Relaxed structures: Ge3Si5

In Ge3Si5, one Ge atom in 12 (site 1 of 2) was replaced by N, P or Ga. All runs used one cell of 32 atoms, in which the atoms and the lattice relaxed.

Ge3Si5 (I-42m), relaxed in r2SCAN+rVV10 (our DFT code):
{"group": "I-42m", "cell": {"a": 5.512, "c": 10.994}, "sites": [["Ge", "2a", 0, 0, 0], ["Ge", "4d", 0, 0.5, 0.25], ["Si", "2b", 0, 0, 0.5], ["Si", "8i", 0.2467, 0.2467, 0.3762]]}

Ge3Si5 (I-42m), relaxed in LDA (CP2K):
{"group": "I-42m", "cell": {"a": 5.464, "c": 10.891}, "sites": [["Ge", "2a", 0, 0, 0], ["Ge", "4d", 0, 0.5, 0.25], ["Si", "2b", 0, 0, 0.5], ["Si", "8i", 0.2469, 0.2469, 0.3761]]}

N substituting for Ge (site 1 of 2) in Ge3Si5 (I-42m), 1 in 12, relaxed in r2SCAN (our DFT code):
{"group": "I-4m2", "cell": {"a": 7.731, "c": 21.526}, "sites": [["Ge", "2b", 0, 0, 0.5], ["Ge", "2c", 0, 0.5, 0.25], ["Ge", "2d", 0, 0.5, 0.75], ["Ge", "16j", 0.2399, 0.2401, 0.8788], ["N", "2a", 0, 0, 0], ["Si", "4e", 0, 0, 0.2576], ["Si", "4f", 0, 0.5, 0.5], ["Si", "8i", 0, 0.2203, 0.9497], ["Si", "8i", 0, 0.2415, 0.1904], ["Si", "8i", 0, 0.2561, 0.4373], ["Si", "8i", 0, 0.2578, 0.682]]}

N substituting for Ge (site 1 of 2) in Ge3Si5 (I-42m), 1 in 12, relaxed in PBEsol (our DFT code):
{"group": "I-4m2", "cell": {"a": 7.726, "c": 21.419}, "sites": [["Ge", "2b", 0, 0, 0.5], ["Ge", "2c", 0, 0.5, 0.25], ["Ge", "2d", 0, 0.5, 0.75], ["Ge", "16j", 0.2388, 0.2389, 0.8791], ["N", "2a", 0, 0, 0], ["Si", "4e", 0, 0, 0.2591], ["Si", "4f", 0, 0.5, 0.5005], ["Si", "8i", 0, 0.2185, 0.9505], ["Si", "8i", 0, 0.2403, 0.191], ["Si", "8i", 0, 0.2568, 0.4372], ["Si", "8i", 0, 0.259, 0.6812]]}

N substituting for Ge (site 1 of 2) in Ge3Si5 (I-42m), 1 in 12, relaxed in r2SCAN+rVV10 (our DFT code):
{"group": "I-4m2", "cell": {"a": 7.715, "c": 21.461}, "sites": [["Ge", "2b", 0, 0, 0.5], ["Ge", "2c", 0, 0.5, 0.25], ["Ge", "2d", 0, 0.5, 0.75], ["Ge", "16j", 0.2396, 0.2398, 0.8789], ["N", "2a", 0, 0, 0], ["Si", "4e", 0, 0, 0.258], ["Si", "4f", 0, 0.5, 0.5002], ["Si", "8i", 0, 0.2198, 0.9498], ["Si", "8i", 0, 0.2413, 0.1906], ["Si", "8i", 0, 0.2562, 0.4373], ["Si", "8i", 0, 0.2582, 0.6818]]}

N substituting for Ge (site 1 of 2) in Ge3Si5 (I-42m), 1 in 12, relaxed in LDA (CP2K):
{"group": "I-4m2", "cell": {"a": 7.653, "c": 21.218}, "sites": [["Ge", "2b", 0, 0, 0.5], ["Ge", "2c", 0, 0.5, 0.25], ["Ge", "2d", 0, 0.5, 0.75], ["Ge", "16j", 0.2394, 0.2395, 0.121], ["N", "2a", 0, 0, 0], ["Si", "4e", 0, 0, 0.2585], ["Si", "4f", 0, 0.5, 0.5005], ["Si", "8i", 0, 0.2195, 0.95], ["Si", "8i", 0, 0.2412, 0.1907], ["Si", "8i", 0, 0.2563, 0.4373], ["Si", "8i", 0, 0.2589, 0.6815]]}

P substituting for Ge (site 1 of 2) in Ge3Si5 (I-42m), 1 in 12, relaxed in r2SCAN (our DFT code):
{"group": "I-4m2", "cell": {"a": 7.831, "c": 21.698}, "sites": [["Ge", "2b", 0, 0, 0.5], ["Ge", "2c", 0, 0.5, 0.25], ["Ge", "2d", 0, 0.5, 0.75], ["Ge", "16j", 0.2466, 0.248, 0.124], ["P", "2a", 0, 0, 0], ["Si", "4e", 0, 0, 0.2527], ["Si", "4f", 0, 0.5, 0.001], ["Si", "8i", 0, 0.2447, 0.1891], ["Si", "8i", 0, 0.2504, 0.9407], ["Si", "8i", 0, 0.2508, 0.6862], ["Si", "8i", 0, 0.2536, 0.438]]}

P substituting for Ge (site 1 of 2) in Ge3Si5 (I-42m), 1 in 12, relaxed in PBEsol (our DFT code):
{"group": "I-4m2", "cell": {"a": 7.803, "c": 21.752}, "sites": [["Ge", "2b", 0, 0, 0.5], ["Ge", "2c", 0, 0.5, 0.25], ["Ge", "2d", 0, 0.5, 0.75], ["Ge", "16j", 0.2462, 0.2482, 0.1242], ["P", "2a", 0, 0, 0], ["Si", "4e", 0, 0, 0.253], ["Si", "4f", 0, 0.5, 0.0013], ["Si", "8i", 0, 0.2441, 0.1894], ["Si", "8i", 0, 0.25, 0.9403], ["Si", "8i", 0, 0.2507, 0.6861], ["Si", "8i", 0, 0.2535, 0.4379]]}

P substituting for Ge (site 1 of 2) in Ge3Si5 (I-42m), 1 in 12, relaxed in r2SCAN+rVV10 (our DFT code):
{"group": "I-4m2", "cell": {"a": 7.812, "c": 21.655}, "sites": [["Ge", "2b", 0, 0, 0.5], ["Ge", "2c", 0, 0.5, 0.25], ["Ge", "2d", 0, 0.5, 0.75], ["Ge", "16j", 0.2464, 0.248, 0.1241], ["P", "2a", 0, 0, 0], ["Si", "4e", 0, 0, 0.2529], ["Si", "4f", 0, 0.5, 0.0011], ["Si", "8i", 0, 0.2446, 0.1892], ["Si", "8i", 0, 0.2502, 0.9406], ["Si", "8i", 0, 0.2509, 0.6861], ["Si", "8i", 0, 0.2535, 0.4379]]}

P substituting for Ge (site 1 of 2) in Ge3Si5 (I-42m), 1 in 12, relaxed in LDA (CP2K):
{"group": "I-4m2", "cell": {"a": 7.743, "c": 21.449}, "sites": [["Ge", "2b", 0, 0, 0.5], ["Ge", "2c", 0, 0.5, 0.25], ["Ge", "2d", 0, 0.5, 0.75], ["Ge", "16j", 0.2463, 0.2481, 0.1241], ["P", "2a", 0, 0, 0], ["Si", "4e", 0, 0, 0.253], ["Si", "4f", 0, 0.5, 0.0012], ["Si", "8i", 0, 0.2447, 0.1892], ["Si", "8i", 0, 0.2502, 0.9404], ["Si", "8i", 0, 0.2512, 0.6861], ["Si", "8i", 0, 0.2533, 0.4379]]}

Ga substituting for Ge (site 1 of 2) in Ge3Si5 (I-42m), 1 in 12, relaxed in r2SCAN (our DFT code):
{"group": "I-4m2", "cell": {"a": 7.793, "c": 22.175}, "sites": [["Ga", "2a", 0, 0, 0], ["Ge", "2b", 0, 0, 0.5], ["Ge", "2c", 0, 0.5, 0.25], ["Ge", "2d", 0, 0.5, 0.75], ["Ge", "16j", 0.2482, 0.2502, 0.6249], ["Si", "4e", 0, 0, 0.2487], ["Si", "4f", 0, 0.5, 0.5007], ["Si", "8i", 0, 0.2448, 0.6889], ["Si", "8i", 0, 0.2477, 0.1874], ["Si", "8i", 0, 0.2521, 0.938], ["Si", "8i", 0, 0.2537, 0.4384]]}

Ga substituting for Ge (site 1 of 2) in Ge3Si5 (I-42m), 1 in 12, relaxed in PBEsol (our DFT code):
{"group": "I-4m2", "cell": {"a": 7.783, "c": 22.139}, "sites": [["Ga", "2a", 0, 0, 0], ["Ge", "2b", 0, 0, 0.5], ["Ge", "2c", 0, 0.5, 0.25], ["Ge", "2d", 0, 0.5, 0.75], ["Ge", "16j", 0.248, 0.2503, 0.6249], ["Si", "4e", 0, 0, 0.2485], ["Si", "4f", 0, 0.5, 0.5008], ["Si", "8i", 0, 0.2445, 0.6889], ["Si", "8i", 0, 0.2477, 0.1873], ["Si", "8i", 0, 0.2519, 0.9381], ["Si", "8i", 0, 0.254, 0.4385]]}

Ga substituting for Ge (site 1 of 2) in Ge3Si5 (I-42m), 1 in 12, relaxed in r2SCAN+rVV10 (our DFT code):
{"group": "I-4m2", "cell": {"a": 7.775, "c": 22.127}, "sites": [["Ga", "2a", 0, 0, 0], ["Ge", "2b", 0, 0, 0.5], ["Ge", "2c", 0, 0.5, 0.25], ["Ge", "2d", 0, 0.5, 0.75], ["Ge", "16j", 0.2482, 0.2502, 0.6249], ["Si", "4e", 0, 0, 0.2486], ["Si", "4f", 0, 0.5, 0.5007], ["Si", "8i", 0, 0.2448, 0.6889], ["Si", "8i", 0, 0.2478, 0.1874], ["Si", "8i", 0, 0.252, 0.938], ["Si", "8i", 0, 0.2537, 0.4384]]}

Ga substituting for Ge (site 1 of 2) in Ge3Si5 (I-42m), 1 in 12, relaxed in LDA (CP2K):
{"group": "I-4m2", "cell": {"a": 7.707, "c": 21.926}, "sites": [["Ga", "2a", 0, 0, 0], ["Ge", "2b", 0, 0, 0.5], ["Ge", "2c", 0, 0.5, 0.25], ["Ge", "2d", 0, 0.5, 0.75], ["Ge", "16j", 0.248, 0.2501, 0.6249], ["Si", "4e", 0, 0, 0.2485], ["Si", "4f", 0, 0.5, 0.5008], ["Si", "8i", 0, 0.2449, 0.6889], ["Si", "8i", 0, 0.2481, 0.1873], ["Si", "8i", 0, 0.252, 0.9378], ["Si", "8i", 0, 0.2534, 0.4384]]}
